Sr2VGaO5 (Ima2)

The starting structure is that of Sr2MnGaO5 (Ima2), with Mn replaced by V.

VASP relaxed the atoms and the lattice in PBE+U, with PBE PAW potentials (O, V_pv, Ga_d, Sr_sv), a 520 eV cutoff, Gaussian smearing of 0.05 eV, U = 3.25 eV on V d and 4×4×4 k-points along the computed cell's own vectors. r2SCAN was run once at that geometry, with no U, from the same starting spins. The spins are collinear and spin–orbit coupling is left out, so no moment has an orbital part. An atom's moment is the part within a sphere round it, so the atoms' moments needn't add up to the cell's. In a test, such moments on V to Ni lay typically 0.2 to 0.4 μB from measured ordered moments. In a test, a search of spin orders like the one below ended with antiparallel spins for three in four known antiferromagnets, and with parallel ones for seven in eight ferromagnets.

Computing times, on virtual CPUs of a shared server
Method | k-points | Work | Runs | Total CPU time
PBE+U (VASP) | 4×4×4 | 1 cell of 18 atoms, relaxed | 5 | 2.1 h
r2SCAN (VASP) | 4×4×4 | 1 cell of 18 atoms, fixed geometry | 1 | 44 min
A total includes any relaxation, mostly from another method's geometry, and further runs for band edges, spin states, other properties or references, whose cells and meshes can differ.

The PBE+U formation energy is against the pure elements, each relaxed by the same method but with no U on V. It includes the fitted corrections of Wang et al. (2021) that the Materials Project uses: −0.687 eV for each O and −1.700 eV for each V. In a test on known compounds, such values lay typically 0.05 eV per atom from measured enthalpies, and over 0.18 in one case of ten. It doesn't show whether the crystal is stable against other compounds.

The crystal is orthorhombic (Ima2). Its 18-atom cell in fractional coordinates:
a, b, c = 5.598, 5.813, 8.735 Å; α, β, γ = 70.57°, 71.31°, 90°
O 0.168 0.2016 0.7141
O 0.8821 0.7984 0.2859
O 0.3821 0.4157 0.2859
O 0.668 0.5843 0.7141
O 0.2421 0.2433 0.0186
O 0.2607 0.7567 0.9814
O 0.7607 0.7619 0.9814
O 0.7421 0.2381 0.0186
O 0.3829 0.8914 0.5
O 0.8829 0.1086 0.5
V 0.0044 0 0
V 0.5044 0.5 0
Ga 0.2177 0.178 0.5
Ga 0.7177 0.822 0.5
Sr 0.6085 0.133 0.7783
Sr 0.3867 0.867 0.2217
Sr 0.8867 0.4113 0.2217
Sr 0.1085 0.5887 0.7783

Spin moments in μB, in the same order of atoms:
PBE+U: 0.00 0.00 0.00 0.00 0.00 0.00 0.00 0.00 0.00 0.00 1.85 −1.85 0.00 0.00 0.00 0.00 0.00 0.00
r2SCAN: 0.00 0.00 0.00 0.00 0.00 0.00 0.00 0.00 0.00 0.00 1.78 −1.78 0.00 0.00 0.00 0.00 0.00 0.00

Net spin moment of the 18-atom cell: PBE+U gives 0.00 μB, r2SCAN gives 0.00 μB
Formation energy: PBE+U gives −2.819 eV/atom
Volume: PBE+U gives 14.01 Å³ per atom

In PBE+U the state given has antiparallel spins that cancel, and a gap at the computed k-points. Its spins started with sizes of 3 μB on V. The crystal was first relaxed from a start with parallel spins, and one other pattern of signs was then tried at that geometry. That lay 13 meV per atom of V below the first state, so it was relaxed in its turn and is the one given. The first had parallel spins, with a net moment of 4.00 μB for this cell. An order that wasn't tried may lie lower. The relaxation kept the symmetry of the atoms and their starting spins. Any distortions of under 0.02 Å were then averaged out.